Relaxed structures: Ge5Si

The amount of Ga in strained Ge5Si was varied, by putting it in place of one Si atom in cells of 54 and 24 atoms. In each cell the atoms and the lattice normal to the strained plane relaxed.

Ge5Si (Cm), under +1.5% of biaxial strain in the (11-20) plane ({110} on the underlying cubic axes), relaxed in PBE (GPAW):
{"group": "Cm", "cell": {"a": 7.104, "b": 4.017, "c": 10.034, "beta": 90.0}, "sites": [["Ge", "2a", 0.0008, 0, 0.0046], ["Ge", "2a", 0.1657, 0.5, 0.5812], ["Ge", "2a", 0.1676, 0.5, 0.3293], ["Ge", "2a", 0.3323, 0, 0.9183], ["Ge", "2a", 0.3343, 0, 0.6672], ["Si", "2a", 0.4994, 0.5, 0.2494]]}

Ga substituting for Si in Ge5Si (Cm), under +1.5% of biaxial strain in the (11-20) plane ({110} on the underlying cubic axes), 11.1% Ga, relaxed in PBE (GPAW):
54
Lattice="0 0 -12.0523 -10.034 3.5519 6.0261 0 10.6557 6.0261" pbc="T T T"
Ge -3.318 2.38 -8.029
Ge -0.802 2.362 -8.032
Si -7.542 3.547 -6.026
Ge -9.998 3.555 -6.026
Ge -3.32 5.921 -6.026
Ge -0.804 5.907 -6.026
Ge -3.318 2.38 -4.024
Ge -0.802 2.362 -4.021
Ge -6.747 4.742 -4.017
Ge -4.217 4.723 -4.027
Ge -9.98 7.119 -4.02
Si -7.516 7.091 -4.033
Ge -3.345 9.479 -4.023
Ge -0.823 9.465 -4.014
Ge -9.983 3.549 -2.002
Si -7.519 3.54 -2.023
Ge -3.356 5.921 -2.019
Ge -0.845 5.915 -1.998
Ge -6.734 8.298 -2.019
Ge -4.206 8.285 -2.012
Ge -9.981 10.661 -2.019
Si -7.52 10.664 -2.013
Ge -3.342 2.371 0
Ge -0.821 2.365 0
Ge -6.736 4.732 0
Ge -4.209 4.724 0
Ge -9.961 7.111 0
Si -7.509 7.101 0
Ge -3.356 9.488 0
Ge -0.843 9.455 0
Ge -6.745 11.847 0
Ge -4.216 11.841 0
Ge -9.983 3.549 2.002
Si -7.519 3.54 2.023
Ge -3.356 5.921 2.019
Ge -0.845 5.915 1.998
Ge -6.734 8.298 2.019
Ge -4.206 8.285 2.012
Ge -9.981 10.661 2.019
Si -7.52 10.664 2.013
Ge -6.747 4.742 4.017
Ge -4.217 4.723 4.027
Ge -9.98 7.119 4.02
Si -7.516 7.091 4.033
Ge -3.345 9.479 4.023
Ge -0.823 9.465 4.014
Ge -4.207 11.842 4
Ge -6.72 11.863 4.004
Ge -6.723 8.272 6.026
Ge -4.206 8.263 6.026
Ga -7.519 10.643 6.026
Ge -10.006 10.665 6.026
Ge -6.72 11.863 8.049
Ge -4.207 11.842 8.053

Ga substituting for Si in Ge5Si (Cm), under +1.5% of biaxial strain in the (11-20) plane ({110} on the underlying cubic axes), 25% Ga, relaxed in PBE (GPAW):
24
Lattice="0 0 8.039 0 -7.1038 4.0195 10.034 0 -4.0195" pbc="T T T"
Ge 9.184 -1.189 -2.005
Ge 6.699 -4.732 0
Ge 9.212 -4.741 0
Ge 5.817 -2.373 0
Ge 3.322 -5.9 2.02
Ge 5.822 -5.915 2.028
Si 2.517 -3.564 2.026
Ge 0.062 -3.543 2.008
Ge 6.682 -1.184 2.025
Ge 9.184 -1.189 2.005
Ge 0.057 -7.103 4.019
Si 2.516 -7.09 4.02
Ge 6.737 -4.716 4.019
Ge 9.216 -4.749 4.02
Ge 3.309 -2.38 4.02
Ge 5.794 -2.397 4.02
Ge 0.037 -0.001 4.02
Ga 2.502 -0.012 4.02
Ge 3.322 -5.9 6.019
Ge 5.822 -5.915 6.011
Si 2.517 -3.564 6.013
Ge 0.062 -3.543 6.031
Ge 6.682 -1.184 6.014
Ge 3.297 -2.362 8.039
